Relaxed structures: PbSeO3

Biaxial strain was applied to a sheet of PbSeO3 in its plane. Positive strain is tensile. Only the atoms relaxed in the strained cells.

A sheet of PbSeO3, -0.75% biaxial strain in its plane, relaxed in PBEsol (Quantum ESPRESSO):
10
Lattice="6.6832 0 0 0 5.8295 0 0 0 16.5437" pbc="T T F"
O 6.611 4.372 6.931
Pb 4.158 4.372 7.073
O 2.051 3.089 7.914
O 2.051 5.655 7.914
Se 5.756 1.457 8.264
Se 0.927 4.372 8.279
O 4.633 0.174 8.629
O 4.633 2.74 8.629
Pb 2.525 1.457 9.471
O 0.072 1.457 9.613

A sheet of PbSeO3, +0.75% biaxial strain in its plane, relaxed in PBEsol (Quantum ESPRESSO):
10
Lattice="6.7842 0 0 0 5.9176 0 0 0 16.5437" pbc="T T F"
O 6.71 4.438 6.99
Pb 4.249 4.438 7.122
O 2.096 3.156 7.898
O 2.096 5.72 7.898
Se 5.804 1.479 8.249
Se 0.98 4.438 8.295
O 4.688 0.197 8.646
O 4.688 2.761 8.646
Pb 2.536 1.479 9.422
O 0.074 1.479 9.554
